Relaxed structures: Ti6PtSn2

In Ti6PtSn2, every Pt atom was replaced by Cu, Pd or Ag. Each began in the structure of Ti6PtSn2, and the atoms and the lattice relaxed within its symmetry.

Ti6PtSn2 (P-62m), relaxed in r2SCAN (our DFT code):
{"group": "P-62m", "cell": {"a": 7.559, "c": 3.291}, "sites": [["Pt", "1a", 0, 0, 0], ["Sn", "2d", "1/3", "2/3", 0.5], ["Ti", "3f", 0, 0.392, 0], ["Ti", "3g", 0, 0.7414, 0.5]]}

Ti6PtSn2 (P-62m), relaxed in PBEsol (our DFT code):
{"group": "P-62m", "cell": {"a": 7.51, "c": 3.254}, "sites": [["Pt", "1a", 0, 0, 0], ["Sn", "2d", "1/3", "2/3", 0.5], ["Ti", "3f", 0, 0.3901, 0], ["Ti", "3g", 0, 0.7399, 0.5]]}

Ti6PtSn2 (P-62m), relaxed in optB86b-vdW (VASP):
{"group": "P-62m", "cell": {"a": 7.555, "c": 3.268}, "sites": [["Pt", "1a", 0, 0, 0], ["Sn", "2d", "1/3", "2/3", 0.5], ["Ti", "3f", 0, 0.3896, 0], ["Ti", "3g", 0, 0.7397, 0.5]]}

Ti6PtSn2 (P-62m), relaxed in BEEF-vdW (VASP):
{"group": "P-62m", "cell": {"a": 7.628, "c": 3.277}, "sites": [["Pt", "1a", 0, 0, 0], ["Sn", "2d", "1/3", "2/3", 0.5], ["Ti", "3f", 0, 0.3893, 0], ["Ti", "3g", 0, 0.7387, 0.5]]}

Ti6PtSn2 (P-62m), relaxed in r2SCAN+SOC (our DFT code):
{"group": "P-62m", "cell": {"a": 7.546, "c": 3.3}, "sites": [["Pt", "1a", 0, 0, 0], ["Sn", "2d", "1/3", "2/3", 0.5], ["Ti", "3f", 0, 0.3918, 0], ["Ti", "3g", 0, 0.7421, 0.5]]}

Ti6PtSn2 (P-62m), relaxed in HSE06 (our DFT code):
{"group": "P-62m", "cell": {"a": 7.554, "c": 3.25}, "sites": [["Pt", "1a", 0, 0, 0], ["Sn", "2d", "1/3", "2/3", 0.5], ["Ti", "3f", 0, 0.3923, 0], ["Ti", "3g", 0, 0.7403, 0.5]]}

Ti6PtSn2 (P-62m), relaxed in HSEsol (our DFT code):
{"group": "P-62m", "cell": {"a": 7.493, "c": 3.221}, "sites": [["Pt", "1a", 0, 0, 0], ["Sn", "2d", "1/3", "2/3", 0.5], ["Ti", "3f", 0, 0.3924, 0], ["Ti", "3g", 0, 0.7399, 0.5]]}

Ti6CuSn2 (P-62m), relaxed in PBEsol (our DFT code):
{"group": "P-62m", "cell": {"a": 7.343, "c": 3.332}, "sites": [["Cu", "1a", 0, 0, 0], ["Sn", "2d", "1/3", "2/3", 0.5], ["Ti", "3f", 0, 0.3855, 0], ["Ti", "3g", 0, 0.7522, 0.5]]}

Ti6CuSn2 (P-62m), relaxed in BEEF-vdW (VASP):
{"group": "P-62m", "cell": {"a": 7.472, "c": 3.347}, "sites": [["Cu", "1a", 0, 0, 0], ["Sn", "2d", "1/3", "2/3", 0.5], ["Ti", "3f", 0, 0.3846, 0], ["Ti", "3g", 0, 0.7499, 0.5]]}

Ti6CuSn2 (P-62m), relaxed in r2SCAN+SOC (our DFT code):
{"group": "P-62m", "cell": {"a": 7.379, "c": 3.379}, "sites": [["Cu", "1a", 0, 0, 0], ["Sn", "2d", "1/3", "2/3", 0.5], ["Ti", "3f", 0, 0.3873, 0], ["Ti", "3g", 0, 0.7538, 0.5]]}

Ti6CuSn2 (P-62m), relaxed in HSE06 (our DFT code):
{"group": "P-62m", "cell": {"a": 7.393, "c": 3.327}, "sites": [["Cu", "1a", 0, 0, 0], ["Sn", "2d", "1/3", "2/3", 0.5], ["Ti", "3f", 0, 0.3882, 0], ["Ti", "3g", 0, 0.7512, 0.5]]}

Ti6CuSn2 (P-62m), relaxed in HSEsol (our DFT code):
{"group": "P-62m", "cell": {"a": 7.33, "c": 3.297}, "sites": [["Cu", "1a", 0, 0, 0], ["Sn", "2d", "1/3", "2/3", 0.5], ["Ti", "3f", 0, 0.3881, 0], ["Ti", "3g", 0, 0.7513, 0.5]]}

Ti6PdSn2 (P-62m), relaxed in PBEsol (our DFT code):
{"group": "P-62m", "cell": {"a": 7.522, "c": 3.232}, "sites": [["Pd", "1a", 0, 0, 0], ["Sn", "2d", "1/3", "2/3", 0.5], ["Ti", "3f", 0, 0.3903, 0], ["Ti", "3g", 0, 0.7398, 0.5]]}

Ti6PdSn2 (P-62m), relaxed in BEEF-vdW (VASP):
{"group": "P-62m", "cell": {"a": 7.648, "c": 3.254}, "sites": [["Pd", "1a", 0, 0, 0], ["Sn", "2d", "1/3", "2/3", 0.5], ["Ti", "3f", 0, 0.3895, 0], ["Ti", "3g", 0, 0.7378, 0.5]]}

Ti6PdSn2 (P-62m), relaxed in r2SCAN+SOC (our DFT code):
{"group": "P-62m", "cell": {"a": 7.573, "c": 3.267}, "sites": [["Pd", "1a", 0, 0, 0], ["Sn", "2d", "1/3", "2/3", 0.5], ["Ti", "3f", 0, 0.3924, 0], ["Ti", "3g", 0, 0.7409, 0.5]]}

Ti6PdSn2 (P-62m), relaxed in HSE06 (our DFT code):
{"group": "P-62m", "cell": {"a": 7.565, "c": 3.231}, "sites": [["Pd", "1a", 0, 0, 0], ["Sn", "2d", "1/3", "2/3", 0.5], ["Ti", "3f", 0, 0.3931, 0], ["Ti", "3g", 0, 0.7399, 0.5]]}

Ti6PdSn2 (P-62m), relaxed in HSEsol (our DFT code):
{"group": "P-62m", "cell": {"a": 7.499, "c": 3.206}, "sites": [["Pd", "1a", 0, 0, 0], ["Sn", "2d", "1/3", "2/3", 0.5], ["Ti", "3f", 0, 0.3932, 0], ["Ti", "3g", 0, 0.74, 0.5]]}

Ti6AgSn2 (P-62m), relaxed in PBEsol (our DFT code):
{"group": "P-62m", "cell": {"a": 7.516, "c": 3.296}, "sites": [["Ag", "1a", 0, 0, 0], ["Sn", "2d", "1/3", "2/3", 0.5], ["Ti", "3f", 0, 0.3928, 0], ["Ti", "3g", 0, 0.7325, 0.5]]}

Ti6AgSn2 (P-62m), relaxed in optB86b-vdW (VASP):
{"group": "P-62m", "cell": {"a": 7.562, "c": 3.308}, "sites": [["Ag", "1a", 0, 0, 0], ["Sn", "2d", "1/3", "2/3", 0.5], ["Ti", "3f", 0, 0.3923, 0], ["Ti", "3g", 0, 0.7319, 0.5]]}

Ti6AgSn2 (P-62m), relaxed in BEEF-vdW (VASP):
{"group": "P-62m", "cell": {"a": 7.668, "c": 3.3}, "sites": [["Ag", "1a", 0, 0, 0], ["Sn", "2d", "1/3", "2/3", 0.5], ["Ti", "3f", 0, 0.3917, 0], ["Ti", "3g", 0, 0.7286, 0.5]]}

Ti6AgSn2 (P-62m), relaxed in r2SCAN+SOC (our DFT code):
{"group": "P-62m", "cell": {"a": 7.565, "c": 3.334}, "sites": [["Ag", "1a", 0, 0, 0], ["Sn", "2d", "1/3", "2/3", 0.5], ["Ti", "3f", 0, 0.3943, 0], ["Ti", "3g", 0, 0.7337, 0.5]]}

Ti6AgSn2 (P-62m), relaxed in HSE06 (our DFT code):
{"group": "P-62m", "cell": {"a": 7.57, "c": 3.289}, "sites": [["Ag", "1a", 0, 0, 0], ["Sn", "2d", "1/3", "2/3", 0.5], ["Ti", "3f", 0, 0.3944, 0], ["Ti", "3g", 0, 0.7315, 0.5]]}

Ti6AgSn2 (P-62m), relaxed in HSEsol (our DFT code):
{"group": "P-62m", "cell": {"a": 7.498, "c": 3.267}, "sites": [["Ag", "1a", 0, 0, 0], ["Sn", "2d", "1/3", "2/3", 0.5], ["Ti", "3f", 0, 0.3945, 0], ["Ti", "3g", 0, 0.7322, 0.5]]}
